Relaxed structures: Ti2InN

One point defect at a time was put into Ti2InN: In vacancy; H interstitial; B interstitial. The perfect cell has 28 atoms. Its lattice was held, and the atoms relaxed.

Ti2InN (R3m), relaxed in r2SCAN+SOC:
{"group": "R3m", "cell": {"a": 3.058, "c": 21.194}, "sites": [["In", "3a", 0, 0, 0.4469], ["N", "3a", 0, 0, 0.6148], ["Ti", "3a", 0, 0, 0.0005], ["Ti", "3a", 0, 0, 0.2275]]}

A neutral In vacancy in Ti2InN (R3m), 28-atom cell, relaxed in r2SCAN:
{"group": "R3", "cell": {"a": 8.092, "c": 21.203}, "sites": [["In", "9b", 0.057, 0.2501, 0.0768], ["In", "9b", 0.1391, 0.7259, 0.4102], ["N", "3a", 0, 0, 0.2454], ["N", "9b", 0.0459, 0.2381, 0.908], ["N", "9b", 0.1422, 0.7146, 0.2428], ["Ti", "3a", 0, 0, 0.6298], ["Ti", "3a", 0, 0, 0.857], ["Ti", "9b", 0.0474, 0.2409, 0.2947], ["Ti", "9b", 0.0477, 0.2353, 0.5246], ["Ti", "9b", 0.1418, 0.7121, 0.6292], ["Ti", "9b", 0.1438, 0.7132, 0.857]]}

A neutral In vacancy in Ti2InN (R3m), 28-atom cell, relaxed in PBEsol:
{"group": "R3", "cell": {"a": 8.048, "c": 20.997}, "sites": [["In", "9b", 0.0588, 0.806, 0.3994], ["In", "9b", 0.1405, 0.4166, 0.7328], ["N", "3a", 0, 0, 0.8978], ["N", "9b", 0.0478, 0.809, 0.5667], ["N", "9b", 0.1415, 0.4287, 0.9012], ["Ti", "3a", 0, 0, 0.286], ["Ti", "3a", 0, 0, 0.5135], ["Ti", "9b", 0.0457, 0.8088, 0.1806], ["Ti", "9b", 0.0465, 0.8103, 0.9523], ["Ti", "9b", 0.1402, 0.426, 0.5149], ["Ti", "9b", 0.1441, 0.4295, 0.2847]]}

A neutral In vacancy in Ti2InN (R3m), 28-atom cell, relaxed in r2SCAN+SOC:
{"group": "R3", "cell": {"a": 8.091, "c": 21.194}, "sites": [["In", "9b", 0.0569, 0.2501, 0.6482], ["In", "9b", 0.1391, 0.7259, 0.9816], ["N", "3a", 0, 0, 0.8168], ["N", "9b", 0.0459, 0.2381, 0.4794], ["N", "9b", 0.1422, 0.7146, 0.8142], ["Ti", "3a", 0, 0, 0.2013], ["Ti", "3a", 0, 0, 0.4284], ["Ti", "9b", 0.0474, 0.2409, 0.8662], ["Ti", "9b", 0.0477, 0.2353, 0.096], ["Ti", "9b", 0.1418, 0.7121, 0.2007], ["Ti", "9b", 0.1438, 0.7132, 0.4284]]}

A neutral H interstitial in Ti2InN (R3m), 28-atom cell, relaxed in r2SCAN:
{"group": "R3", "cell": {"a": 8.092, "c": 21.203}, "sites": [["H", "3a", 0, 0, 0.1398], ["In", "3a", 0, 0, 0.5537], ["In", "9b", 0.0487, 0.245, 0.2227], ["In", "9b", 0.1407, 0.7117, 0.5532], ["N", "3a", 0, 0, 0.386], ["N", "9b", 0.0473, 0.2379, 0.0521], ["N", "9b", 0.1444, 0.716, 0.3856], ["Ti", "3a", 0, 0, 0.773], ["Ti", "3a", 0, 0, 0.9978], ["Ti", "9b", 0.0485, 0.2382, 0.4397], ["Ti", "9b", 0.0505, 0.2386, 0.6672], ["Ti", "9b", 0.1424, 0.7136, 0.0003], ["Ti", "9b", 0.1459, 0.7132, 0.774]]}

A neutral H interstitial in Ti2InN (R3m), 28-atom cell, relaxed in PBEsol:
{"group": "R3", "cell": {"a": 8.048, "c": 20.997}, "sites": [["H", "3a", 0, 0, 0.8584], ["In", "3a", 0, 0, 0.4464], ["In", "9b", 0.0449, 0.8074, 0.1135], ["In", "9b", 0.1372, 0.4218, 0.4441], ["N", "3a", 0, 0, 0.6139], ["N", "9b", 0.0492, 0.811, 0.2808], ["N", "9b", 0.1428, 0.4287, 0.6145], ["Ti", "3a", 0, 0, 0.0019], ["Ti", "3a", 0, 0, 0.2273], ["Ti", "9b", 0.0465, 0.8125, 0.8931], ["Ti", "9b", 0.0469, 0.8091, 0.6663], ["Ti", "9b", 0.1436, 0.4286, 0.2273], ["Ti", "9b", 0.1453, 0.4281, 0.9994]]}

A neutral H interstitial in Ti2InN (R3m), 28-atom cell, relaxed in r2SCAN+SOC:
{"group": "R3", "cell": {"a": 8.091, "c": 21.194}, "sites": [["H", "3a", 0, 0, 0.1398], ["In", "3a", 0, 0, 0.5537], ["In", "9b", 0.0488, 0.245, 0.2227], ["In", "9b", 0.1407, 0.7117, 0.5532], ["N", "3a", 0, 0, 0.386], ["N", "9b", 0.0473, 0.2379, 0.0521], ["N", "9b", 0.1444, 0.716, 0.3856], ["Ti", "3a", 0, 0, 0.773], ["Ti", "3a", 0, 0, 0.9978], ["Ti", "9b", 0.0485, 0.2382, 0.4397], ["Ti", "9b", 0.0505, 0.2386, 0.6672], ["Ti", "9b", 0.1424, 0.7136, 0.0003], ["Ti", "9b", 0.1459, 0.7132, 0.774]]}

A neutral B interstitial in Ti2InN (R3m), 28-atom cell, relaxed in r2SCAN:
{"group": "R3", "cell": {"a": 8.092, "c": 21.203}, "sites": [["B", "3a", 0, 0, 0.1676], ["In", "3a", 0, 0, 0.5508], ["In", "9b", 0.0525, 0.2572, 0.2244], ["In", "9b", 0.1443, 0.7121, 0.5522], ["N", "3a", 0, 0, 0.384], ["N", "9b", 0.0468, 0.237, 0.0514], ["N", "9b", 0.1444, 0.715, 0.384], ["Ti", "3a", 0, 0, 0.7714], ["Ti", "3a", 0, 0, 0.9975], ["Ti", "9b", 0.0511, 0.2385, 0.6653], ["Ti", "9b", 0.0533, 0.2387, 0.4374], ["Ti", "9b", 0.1414, 0.7138, 0.0001], ["Ti", "9b", 0.1485, 0.7138, 0.773]]}

A neutral B interstitial in Ti2InN (R3m), 28-atom cell, relaxed in PBEsol:
{"group": "R3", "cell": {"a": 8.048, "c": 20.997}, "sites": [["B", "3a", 0, 0, 0.8317], ["In", "3a", 0, 0, 0.4492], ["In", "9b", 0.045, 0.8106, 0.1146], ["In", "9b", 0.128, 0.4084, 0.4423], ["N", "3a", 0, 0, 0.6158], ["N", "9b", 0.0483, 0.811, 0.2824], ["N", "9b", 0.1431, 0.4295, 0.6152], ["Ti", "3a", 0, 0, 0.0024], ["Ti", "3a", 0, 0, 0.2288], ["Ti", "9b", 0.0469, 0.8147, 0.8941], ["Ti", "9b", 0.047, 0.8082, 0.6667], ["Ti", "9b", 0.1459, 0.4282, 0.0011], ["Ti", "9b", 0.1476, 0.4281, 0.2295]]}

A neutral B interstitial in Ti2InN (R3m), 28-atom cell, relaxed in r2SCAN+SOC:
{"group": "R3", "cell": {"a": 8.091, "c": 21.194}, "sites": [["B", "3a", 0, 0, 0.1677], ["In", "3a", 0, 0, 0.5508], ["In", "9b", 0.0526, 0.2573, 0.2244], ["In", "9b", 0.1443, 0.712, 0.5522], ["N", "3a", 0, 0, 0.384], ["N", "9b", 0.0468, 0.237, 0.0514], ["N", "9b", 0.1444, 0.715, 0.3841], ["Ti", "3a", 0, 0, 0.7714], ["Ti", "3a", 0, 0, 0.9975], ["Ti", "9b", 0.0511, 0.2385, 0.6653], ["Ti", "9b", 0.0533, 0.2387, 0.4374], ["Ti", "9b", 0.1414, 0.7138, 0], ["Ti", "9b", 0.1484, 0.7138, 0.7731]]}
